Relaxed structures: BeZn4S3Te2

Biaxial strain was applied to BeZn4S3Te2 in the (10-10) plane. Positive strain is tensile. Indices refer to the conventional cell of the ordered crystal (R3m). The atoms and the rest of the lattice relaxed, so that the only stress is the imposed one.

BeZn4S3Te2 (R3m), relaxed in r2SCAN+D3(BJ)-ATM:
{"group": "R3m", "cell": {"a": 3.941, "c": 48.502}, "sites": [["Be", "3a", 0, 0, 0.3923], ["S", "3a", 0, 0, 0.0475], ["S", "3a", 0, 0, 0.2556], ["S", "3a", 0, 0, 0.6514], ["Te", "3a", 0, 0, 0.4422], ["Te", "3a", 0, 0, 0.8517], ["Zn", "3a", 0, 0, 0.2082], ["Zn", "3a", 0, 0, 0.6034], ["Zn", "3a", 0, 0, 0.7985], ["Zn", "3a", 0, 0, 0.9994]]}

BeZn4S3Te2 (R3m), -2% biaxial strain in the (10-10) plane, relaxed in HSE06:
{"group": "Cm", "cell": {"a": 7.024, "b": 3.891, "c": 16.186, "beta": 98.91}, "sites": [["Be", "2a", 0.0928, 0.5, 0.8231], ["S", "2a", 0.2433, 0.5, 0.2325], ["S", "2a", 0.3507, 0, 0.0448], ["S", "2a", 0.4561, 0.5, 0.8563], ["Te", "2a", 0.0567, 0.5, 0.6739], ["Te", "2a", 0.1455, 0, 0.4449], ["Zn", "2a", 0.006, 0, 0.002], ["Zn", "2a", 0.2056, 0, 0.6061], ["Zn", "2a", 0.2942, 0.5, 0.3764], ["Zn", "2a", 0.3991, 0, 0.1901]]}

BeZn4S3Te2 (R3m), -2% biaxial strain in the (10-10) plane, relaxed in PBEsol:
{"group": "Cm", "cell": {"a": 6.926, "b": 3.849, "c": 16.003, "beta": 99.0}, "sites": [["Be", "2a", 0.3977, 0, 0.1752], ["S", "2a", 0.0462, 0, 0.1435], ["S", "2a", 0.1516, 0.5, 0.9553], ["S", "2a", 0.2584, 0, 0.7682], ["Te", "2a", 0.3545, 0.5, 0.5554], ["Te", "2a", 0.4421, 0, 0.3261], ["Zn", "2a", 0.1025, 0.5, 0.8097], ["Zn", "2a", 0.2067, 0, 0.6245], ["Zn", "2a", 0.294, 0.5, 0.3946], ["Zn", "2a", 0.4962, 0.5, 0.9975]]}

BeZn4S3Te2 (R3m), -2% biaxial strain in the (10-10) plane, relaxed in r2SCAN:
{"group": "Cm", "cell": {"a": 6.993, "b": 3.88, "c": 16.098, "beta": 98.96}, "sites": [["Be", "2a", 0.096, 0.5, 0.8236], ["S", "2a", 0.2428, 0.5, 0.2322], ["S", "2a", 0.3502, 0, 0.0451], ["S", "2a", 0.4557, 0.5, 0.8571], ["Te", "2a", 0.0566, 0.5, 0.673], ["Te", "2a", 0.1454, 0, 0.4442], ["Zn", "2a", 0.0055, 0, 0.0029], ["Zn", "2a", 0.2053, 0, 0.6054], ["Zn", "2a", 0.2938, 0.5, 0.376], ["Zn", "2a", 0.3986, 0, 0.1905]]}

BeZn4S3Te2 (R3m), -2% biaxial strain in the (10-10) plane, relaxed in r2SCAN+D3(BJ)-ATM:
{"group": "Cm", "cell": {"a": 6.957, "b": 3.862, "c": 16.04, "beta": 98.99}, "sites": [["Be", "2a", 0.0984, 0.5, 0.824], ["S", "2a", 0.2423, 0.5, 0.232], ["S", "2a", 0.3495, 0, 0.045], ["S", "2a", 0.4549, 0.5, 0.857], ["Te", "2a", 0.0572, 0.5, 0.6733], ["Te", "2a", 0.1453, 0, 0.4443], ["Zn", "2a", 0.005, 0, 0.0029], ["Zn", "2a", 0.2057, 0, 0.6053], ["Zn", "2a", 0.2935, 0.5, 0.3758], ["Zn", "2a", 0.3982, 0, 0.1905]]}

BeZn4S3Te2 (R3m), -1% biaxial strain in the (10-10) plane, relaxed in HSE06:
{"group": "Cm", "cell": {"a": 6.941, "b": 3.931, "c": 16.332, "beta": 98.44}, "sites": [["Be", "2a", 0.1024, 0.5, 0.823], ["S", "2a", 0.2438, 0.5, 0.233], ["S", "2a", 0.3492, 0, 0.0452], ["S", "2a", 0.4536, 0.5, 0.8564], ["Te", "2a", 0.0574, 0.5, 0.6741], ["Te", "2a", 0.1471, 0, 0.4453], ["Zn", "2a", 0.0026, 0, 0.0014], ["Zn", "2a", 0.2035, 0, 0.6057], ["Zn", "2a", 0.2929, 0.5, 0.3761], ["Zn", "2a", 0.3974, 0, 0.1897]]}

BeZn4S3Te2 (R3m), -1% biaxial strain in the (10-10) plane, relaxed in PBEsol:
{"group": "Cm", "cell": {"a": 6.861, "b": 3.888, "c": 16.145, "beta": 98.48}, "sites": [["Be", "2a", 0.1055, 0.5, 0.8243], ["S", "2a", 0.243, 0.5, 0.2324], ["S", "2a", 0.3485, 0, 0.0452], ["S", "2a", 0.4532, 0.5, 0.8568], ["Te", "2a", 0.0577, 0.5, 0.674], ["Te", "2a", 0.1469, 0, 0.4449], ["Zn", "2a", 0.0021, 0, 0.0021], ["Zn", "2a", 0.2035, 0, 0.605], ["Zn", "2a", 0.2925, 0.5, 0.3754], ["Zn", "2a", 0.397, 0, 0.1899]]}

BeZn4S3Te2 (R3m), -1% biaxial strain in the (10-10) plane, relaxed in r2SCAN:
{"group": "Cm", "cell": {"a": 6.918, "b": 3.92, "c": 16.242, "beta": 98.48}, "sites": [["Be", "2a", 0.1034, 0.5, 0.8234], ["S", "2a", 0.2435, 0.5, 0.2328], ["S", "2a", 0.3492, 0, 0.0455], ["S", "2a", 0.4538, 0.5, 0.8574], ["Te", "2a", 0.0571, 0.5, 0.6731], ["Te", "2a", 0.1469, 0, 0.4445], ["Zn", "2a", 0.0027, 0, 0.0023], ["Zn", "2a", 0.2032, 0, 0.605], ["Zn", "2a", 0.2927, 0.5, 0.3758], ["Zn", "2a", 0.3974, 0, 0.1901]]}

BeZn4S3Te2 (R3m), -1% biaxial strain in the (10-10) plane, relaxed in r2SCAN+D3(BJ)-ATM:
{"group": "Cm", "cell": {"a": 6.887, "b": 3.902, "c": 16.183, "beta": 98.48}, "sites": [["Be", "2a", 0.1038, 0.5, 0.8237], ["S", "2a", 0.2434, 0.5, 0.2326], ["S", "2a", 0.349, 0, 0.0454], ["S", "2a", 0.4536, 0.5, 0.8573], ["Te", "2a", 0.0573, 0.5, 0.6734], ["Te", "2a", 0.1469, 0, 0.4446], ["Zn", "2a", 0.0027, 0, 0.0023], ["Zn", "2a", 0.2033, 0, 0.6049], ["Zn", "2a", 0.2927, 0.5, 0.3756], ["Zn", "2a", 0.3973, 0, 0.1901]]}

BeZn4S3Te2 (R3m), +1% biaxial strain in the (10-10) plane, relaxed in HSE06:
{"group": "Cm", "cell": {"a": 6.822, "b": 4.01, "c": 16.627, "beta": 97.58}, "sites": [["Be", "2a", 0.1114, 0.5, 0.8221], ["S", "2a", 0.2452, 0.5, 0.2341], ["S", "2a", 0.3479, 0, 0.0459], ["S", "2a", 0.4511, 0.5, 0.857], ["Te", "2a", 0.0591, 0.5, 0.6743], ["Te", "2a", 0.1498, 0, 0.4457], ["Zn", "2a", 0.2006, 0, 0.6052], ["Zn", "2a", 0.2911, 0.5, 0.3759], ["Zn", "2a", 0.3956, 0, 0.1892], ["Zn", "2a", 0.4983, 0.5, 0.0006]]}

BeZn4S3Te2 (R3m), +1% biaxial strain in the (10-10) plane, relaxed in PBEsol:
{"group": "Cm", "cell": {"a": 6.747, "b": 3.966, "c": 16.433, "beta": 97.54}, "sites": [["Be", "2a", 0.3901, 0, 0.1767], ["S", "2a", 0.0483, 0, 0.1425], ["S", "2a", 0.1515, 0.5, 0.954], ["S", "2a", 0.2545, 0, 0.7664], ["Te", "2a", 0.3503, 0.5, 0.5547], ["Te", "2a", 0.4414, 0, 0.326], ["Zn", "2a", 0.001, 0, 0.9987], ["Zn", "2a", 0.104, 0.5, 0.8106], ["Zn", "2a", 0.2091, 0, 0.6248], ["Zn", "2a", 0.3, 0.5, 0.3956]]}

BeZn4S3Te2 (R3m), +1% biaxial strain in the (10-10) plane, relaxed in r2SCAN:
{"group": "Cm", "cell": {"a": 6.803, "b": 3.999, "c": 16.534, "beta": 97.59}, "sites": [["Be", "2a", 0.111, 0.5, 0.8225], ["S", "2a", 0.2453, 0.5, 0.2339], ["S", "2a", 0.3481, 0, 0.0463], ["S", "2a", 0.4515, 0.5, 0.8579], ["Te", "2a", 0.0587, 0.5, 0.6732], ["Te", "2a", 0.1495, 0, 0.445], ["Zn", "2a", 0.2003, 0, 0.6044], ["Zn", "2a", 0.291, 0.5, 0.3756], ["Zn", "2a", 0.3959, 0, 0.1895], ["Zn", "2a", 0.4987, 0.5, 0.0016]]}

BeZn4S3Te2 (R3m), +1% biaxial strain in the (10-10) plane, relaxed in r2SCAN+D3(BJ)-ATM:
{"group": "Cm", "cell": {"a": 6.771, "b": 3.981, "c": 16.472, "beta": 97.56}, "sites": [["Be", "2a", 0.1107, 0.5, 0.8228], ["S", "2a", 0.2453, 0.5, 0.2338], ["S", "2a", 0.3483, 0, 0.0463], ["S", "2a", 0.4516, 0.5, 0.8578], ["Te", "2a", 0.0586, 0.5, 0.6735], ["Te", "2a", 0.1496, 0, 0.4451], ["Zn", "2a", 0.2002, 0, 0.6043], ["Zn", "2a", 0.291, 0.5, 0.3754], ["Zn", "2a", 0.3959, 0, 0.1895], ["Zn", "2a", 0.4988, 0.5, 0.0015]]}

BeZn4S3Te2 (R3m), +2% biaxial strain in the (10-10) plane, relaxed in HSE06:
{"group": "Cm", "cell": {"a": 6.772, "b": 4.05, "c": 16.776, "beta": 97.2}, "sites": [["Be", "2a", 0.1144, 0.5, 0.8216], ["S", "2a", 0.2457, 0.5, 0.2346], ["S", "2a", 0.3473, 0, 0.0463], ["S", "2a", 0.4502, 0.5, 0.8573], ["Te", "2a", 0.0603, 0.5, 0.6742], ["Te", "2a", 0.1509, 0, 0.4459], ["Zn", "2a", 0.1996, 0, 0.605], ["Zn", "2a", 0.2901, 0.5, 0.3759], ["Zn", "2a", 0.3948, 0, 0.1889], ["Zn", "2a", 0.4964, 0.5, 0.0004]]}

BeZn4S3Te2 (R3m), +2% biaxial strain in the (10-10) plane, relaxed in PBEsol:
{"group": "Cm", "cell": {"a": 6.696, "b": 4.006, "c": 16.578, "beta": 97.09}, "sites": [["Be", "2a", 0.1116, 0.5, 0.8228], ["S", "2a", 0.2464, 0.5, 0.2341], ["S", "2a", 0.3484, 0, 0.0464], ["S", "2a", 0.4511, 0.5, 0.8578], ["Te", "2a", 0.0596, 0.5, 0.6739], ["Te", "2a", 0.1509, 0, 0.4455], ["Zn", "2a", 0.1989, 0, 0.6041], ["Zn", "2a", 0.2901, 0.5, 0.3751], ["Zn", "2a", 0.3955, 0, 0.1891], ["Zn", "2a", 0.4976, 0.5, 0.001]]}

BeZn4S3Te2 (R3m), +2% biaxial strain in the (10-10) plane, relaxed in r2SCAN:
{"group": "Cm", "cell": {"a": 6.753, "b": 4.038, "c": 16.682, "beta": 97.18}, "sites": [["Be", "2a", 0.1138, 0.5, 0.8221], ["S", "2a", 0.2459, 0.5, 0.2344], ["S", "2a", 0.3476, 0, 0.0467], ["S", "2a", 0.4506, 0.5, 0.8583], ["Te", "2a", 0.0598, 0.5, 0.6731], ["Te", "2a", 0.1507, 0, 0.4451], ["Zn", "2a", 0.1994, 0, 0.6042], ["Zn", "2a", 0.2902, 0.5, 0.3755], ["Zn", "2a", 0.3952, 0, 0.1893], ["Zn", "2a", 0.4969, 0.5, 0.0013]]}

BeZn4S3Te2 (R3m), +2% biaxial strain in the (10-10) plane, relaxed in r2SCAN+D3(BJ)-ATM:
{"group": "Cm", "cell": {"a": 6.721, "b": 4.02, "c": 16.619, "beta": 97.13}, "sites": [["Be", "2a", 0.1131, 0.5, 0.8223], ["S", "2a", 0.2461, 0.5, 0.2343], ["S", "2a", 0.3479, 0, 0.0466], ["S", "2a", 0.4509, 0.5, 0.8581], ["Te", "2a", 0.0596, 0.5, 0.6734], ["Te", "2a", 0.1508, 0, 0.4452], ["Zn", "2a", 0.1991, 0, 0.6041], ["Zn", "2a", 0.2902, 0.5, 0.3754], ["Zn", "2a", 0.3953, 0, 0.1893], ["Zn", "2a", 0.4971, 0.5, 0.0013]]}

BeZn4S3Te2 (R3m), +2% biaxial strain in the (10-10) plane, other dimensions held, relaxed in HSE06:
{"group": "Cm", "cell": {"a": 6.877, "b": 4.05, "c": 16.802, "beta": 97.84}, "sites": [["Be", "2a", 0.3865, 0, 0.1786], ["S", "2a", 0.0495, 0, 0.1428], ["S", "2a", 0.1527, 0.5, 0.9538], ["S", "2a", 0.2549, 0, 0.7655], ["Te", "2a", 0.3497, 0.5, 0.5545], ["Te", "2a", 0.4406, 0, 0.3263], ["Zn", "2a", 0.0025, 0, 0.9994], ["Zn", "2a", 0.1048, 0.5, 0.8108], ["Zn", "2a", 0.209, 0, 0.6237], ["Zn", "2a", 0.2997, 0.5, 0.3947]]}

BeZn4S3Te2 (R3m), +2% biaxial strain in the (10-10) plane, other dimensions held, relaxed in PBEsol:
{"group": "Cm", "cell": {"a": 6.802, "b": 4.006, "c": 16.608, "beta": 97.85}, "sites": [["Be", "2a", 0.3891, 0, 0.1774], ["S", "2a", 0.0487, 0, 0.1423], ["S", "2a", 0.1517, 0.5, 0.9536], ["S", "2a", 0.2544, 0, 0.7659], ["Te", "2a", 0.3496, 0.5, 0.5549], ["Te", "2a", 0.4413, 0, 0.3267], ["Zn", "2a", 0.0015, 0, 0.9987], ["Zn", "2a", 0.1042, 0.5, 0.8106], ["Zn", "2a", 0.209, 0, 0.6244], ["Zn", "2a", 0.3005, 0.5, 0.3956]]}

BeZn4S3Te2 (R3m), +2% biaxial strain in the (10-10) plane, other dimensions held, relaxed in r2SCAN:
{"group": "Cm", "cell": {"a": 6.858, "b": 4.038, "c": 16.709, "beta": 97.86}, "sites": [["Be", "2a", 0.387, 0, 0.1781], ["S", "2a", 0.0492, 0, 0.1418], ["S", "2a", 0.1523, 0.5, 0.9534], ["S", "2a", 0.2548, 0, 0.7657], ["Te", "2a", 0.35, 0.5, 0.5553], ["Te", "2a", 0.441, 0, 0.3274], ["Zn", "2a", 0.002, 0, 0.9985], ["Zn", "2a", 0.1045, 0.5, 0.8104], ["Zn", "2a", 0.2091, 0, 0.624], ["Zn", "2a", 0.3, 0.5, 0.3955]]}

BeZn4S3Te2 (R3m), +2% biaxial strain in the (10-10) plane, other dimensions held, relaxed in r2SCAN+D3(BJ)-ATM:
{"group": "Cm", "cell": {"a": 6.826, "b": 4.02, "c": 16.647, "beta": 97.86}, "sites": [["Be", "2a", 0.3877, 0, 0.1779], ["S", "2a", 0.0489, 0, 0.1419], ["S", "2a", 0.1521, 0.5, 0.9534], ["S", "2a", 0.2546, 0, 0.7658], ["Te", "2a", 0.3498, 0.5, 0.5551], ["Te", "2a", 0.4412, 0, 0.3271], ["Zn", "2a", 0.0019, 0, 0.9985], ["Zn", "2a", 0.1044, 0.5, 0.8104], ["Zn", "2a", 0.2091, 0, 0.6242], ["Zn", "2a", 0.3003, 0.5, 0.3956]]}
